Relaxed structures: ZnTe

In ZnTe, one Zn atom in 12 was replaced by Ni, Ge or Au. All runs used one cell of 24 atoms, in which the atoms and the lattice relaxed.

Ni substituting for Zn in ZnTe (P6422), 1 in 12, spin-polarized, relaxed in r2SCAN:
{"group": "C222", "cell": {"a": 8.585, "b": 14.9, "c": 9.618}, "sites": [["Ni", "2a", 0, 0, 0], ["Te", "2c", 0, 0.5, 0.5], ["Te", "2d", 0, 0, 0.5], ["Te", "4k", 0.25, 0.25, 0.5032], ["Te", "8l", 0.1203, 0.1224, 0.8385], ["Te", "8l", 0.1237, 0.3743, 0.1665], ["Zn", "2b", 0, 0.5, 0], ["Zn", "4k", 0.25, 0.25, 0.9966], ["Zn", "8l", 0.1259, 0.1252, 0.3329], ["Zn", "8l", 0.1284, 0.3766, 0.6695]]}

Ni substituting for Zn in ZnTe (P6422), 1 in 12, spin-polarized, relaxed in PBEsol (doubtful):
{"group": "C222", "cell": {"a": 8.482, "b": 14.749, "c": 9.448}, "sites": [["Ni", "2a", 0, 0, 0], ["Te", "2c", 0, 0.5, 0.5], ["Te", "2d", 0, 0, 0.5], ["Te", "4k", 0.25, 0.25, 0.5066], ["Te", "8l", 0.1159, 0.12, 0.8405], ["Te", "8l", 0.1232, 0.3734, 0.1662], ["Zn", "2b", 0, 0.5, 0], ["Zn", "4k", 0.25, 0.25, 0.9922], ["Zn", "8l", 0.126, 0.1264, 0.3343], ["Zn", "8l", 0.1313, 0.3785, 0.6719]]}

Ni substituting for Zn in ZnTe (P6422), 1 in 12, spin-polarized, relaxed in r2SCAN+rVV10:
{"group": "C222", "cell": {"a": 8.532, "b": 14.806, "c": 9.571}, "sites": [["Ni", "2a", 0, 0, 0], ["Te", "2c", 0, 0.5, 0.5], ["Te", "2d", 0, 0, 0.5], ["Te", "4k", 0.25, 0.25, 0.5035], ["Te", "8l", 0.1201, 0.1223, 0.8386], ["Te", "8l", 0.1237, 0.3742, 0.1666], ["Zn", "2b", 0, 0.5, 0], ["Zn", "4k", 0.25, 0.25, 0.9964], ["Zn", "8l", 0.1258, 0.1253, 0.333], ["Zn", "8l", 0.1287, 0.3768, 0.6697]]}

Ge substituting for Zn in ZnTe (P6422), 1 in 12, relaxed in r2SCAN:
24
Lattice="8.5543 0 0 -4.2771 7.491 -0.1478 0 -0.1918 9.853" pbc="T T T"
Zn 3.139 5.639 -0.072
Te 3.191 2.108 1.431
Te 7.448 1.826 1.628
Te 0.979 5.619 1.569
Te -3.218 5.652 1.569
Zn 0.012 3.642 3.222
Zn 4.289 3.73 3.228
Ge 2.622 -0.059 3.299
Zn 6.43 -0.059 3.299
Te 3.17 5.547 4.823
Te 1.06 1.72 4.882
Te 5.256 1.753 4.881
Te -1.086 5.264 5.02
Zn 7.416 1.733 6.523
Zn 1.062 5.422 6.529
Zn 5.259 5.5 6.494
Zn 3.135 1.741 6.58
Te 4.259 3.642 8.119
Te 2.121 -0.155 8.226
Te 6.395 -0.155 8.226
Te -0.018 3.539 8.184
Zn -1.142 5.44 9.724
Zn 0.982 1.681 9.809
Zn 5.339 1.759 9.774

Ge substituting for Zn in ZnTe (P6422), 1 in 12, relaxed in PBEsol:
24
Lattice="8.4657 0 0 -4.2328 7.4048 -0.1518 0 -0.1975 9.7238" pbc="T T T"
Zn 3.102 5.578 -0.045
Te 3.139 2.107 1.397
Te 7.349 1.814 1.612
Te -3.177 5.617 1.569
Te 0.937 5.565 1.55
Zn 0.055 3.593 3.185
Zn 4.288 3.689 3.175
Ge 2.721 -0.061 3.256
Zn 6.402 -0.061 3.256
Te 3.116 5.468 4.748
Te 1.056 1.665 4.791
Te 5.17 1.718 4.81
Te -1.094 5.175 4.963
Zn 7.335 1.704 6.405
Zn 5.174 5.466 6.399
Zn 3.073 1.751 6.507
Zn 1.038 5.358 6.451
Te 4.217 3.612 8.019
Te 2.11 -0.16 8.118
Te 6.344 -0.16 8.118
Te -0.016 3.473 8.065
Zn 5.271 1.726 9.633
Zn -1.16 5.333 9.577
Zn 0.941 1.618 9.684

Ge substituting for Zn in ZnTe (P6422), 1 in 12, relaxed in r2SCAN+rVV10:
24
Lattice="8.4961 0 0 -4.2481 7.4368 -0.1497 0 -0.1937 9.8125" pbc="T T T"
Zn 3.117 5.601 -0.067
Te 3.159 2.105 1.42
Te 7.388 1.816 1.623
Te -3.192 5.623 1.571
Te 0.963 5.585 1.56
Zn 0.031 3.616 3.207
Zn 4.279 3.701 3.215
Ge 2.65 -0.06 3.286
Zn 6.401 -0.06 3.286
Te 3.14 5.5 4.799
Te 1.056 1.694 4.851
Te 5.212 1.732 4.861
Te -1.089 5.212 5.001
Zn 7.365 1.715 6.488
Zn 1.049 5.38 6.503
Zn 5.211 5.469 6.462
Zn 3.105 1.733 6.557
Te -0.017 3.504 8.148
Te 4.231 3.619 8.086
Te 2.106 -0.157 8.192
Te 6.351 -0.157 8.192
Zn 5.297 1.743 9.731
Zn -1.143 5.39 9.677
Zn 0.963 1.654 9.772

Au substituting for Zn in ZnTe (P6422), 1 in 12, relaxed in r2SCAN:
{"group": "C222", "cell": {"a": 8.575, "b": 15.055, "c": 9.665}, "sites": [["Au", "2a", 0, 0, 0], ["Te", "2c", 0, 0.5, 0.5], ["Te", "2d", 0, 0, 0.5], ["Te", "4k", 0.25, 0.25, 0.5011], ["Te", "8l", 0.1226, 0.1286, 0.8296], ["Te", "8l", 0.1264, 0.3752, 0.1661], ["Zn", "2b", 0, 0.5, 0], ["Zn", "4k", 0.25, 0.25, 0.9974], ["Zn", "8l", 0.1245, 0.3753, 0.6679], ["Zn", "8l", 0.125, 0.1257, 0.3353]]}

Au substituting for Zn in ZnTe (P6422), 1 in 12, relaxed in PBEsol:
{"group": "C222", "cell": {"a": 8.509, "b": 14.935, "c": 9.509}, "sites": [["Au", "2a", 0, 0, 0], ["Te", "2c", 0, 0.5, 0.5], ["Te", "2d", 0, 0, 0.5], ["Te", "4k", 0.25, 0.25, 0.5017], ["Te", "8l", 0.1229, 0.1282, 0.8302], ["Te", "8l", 0.1266, 0.3751, 0.1662], ["Zn", "2b", 0, 0.5, 0], ["Zn", "4k", 0.25, 0.25, 0.9974], ["Zn", "8l", 0.1244, 0.3754, 0.6681], ["Zn", "8l", 0.1247, 0.1259, 0.3357]]}

Au substituting for Zn in ZnTe (P6422), 1 in 12, relaxed in r2SCAN+rVV10:
{"group": "C222", "cell": {"a": 8.522, "b": 14.961, "c": 9.616}, "sites": [["Au", "2a", 0, 0, 0], ["Te", "2c", 0, 0.5, 0.5], ["Te", "2d", 0, 0, 0.5], ["Te", "4k", 0.25, 0.25, 0.5011], ["Te", "8l", 0.1226, 0.1287, 0.8297], ["Te", "8l", 0.1265, 0.3752, 0.1661], ["Zn", "2b", 0, 0.5, 0], ["Zn", "4k", 0.25, 0.25, 0.9977], ["Zn", "8l", 0.1245, 0.3753, 0.6679], ["Zn", "8l", 0.1251, 0.1256, 0.3354]]}
